Monoclinic LaZnSn2 from first principles

LaZnSn2 was derived from LaZnGe2 (P21/m) by replacing Ge by Sn.

How was it computed?
Structure relaxed by PBEsol in the program VASP.

Computing times, on virtual CPUs of a shared Intel Xeon server
Method | k-points | One run
PBEsol (VASP) | 9×9×5 | not given
r2SCAN (GPAW) | 9×9×5 | 72 min on 8 CPUs
One run is the wall time to compute the 8-atom cell from scratch, at fixed geometry with those k-points, plus any analysis of its bands, orbitals and charges, which differs between methods.

The density of states is a broadened average over interpolated bands, and can be 20% or more from the value at the Fermi level itself.

Where are the atoms?
The crystal is monoclinic (P21/m). Its primitive cell in POSCAR format:
LaZnSn2
1.0
4.4527 0 0.0211
0 4.9479 0
-2.1665 0 9.1794
Zn Sn La
2 4 2
Direct
0.304 0.25 0.6538
0.696 0.75 0.3462
0.5227 0.25 0.9291
0.4773 0.75 0.0709
0.7334 0.25 0.4901
0.2666 0.75 0.5099
0.0993 0.25 0.2111
0.9007 0.75 0.7889

What does the calculation predict?
Formation energy (eV/atom): PBEsol gives −0.497
Volume per atom (Å³): PBEsol gives 25.31
Density of states at E_F (states/eV per atom): PBEsol gives 0.44

It has no band gap in PBEsol. The machine-learned potential SevenNet-0 has no result, as it relaxes the crystal to another structure.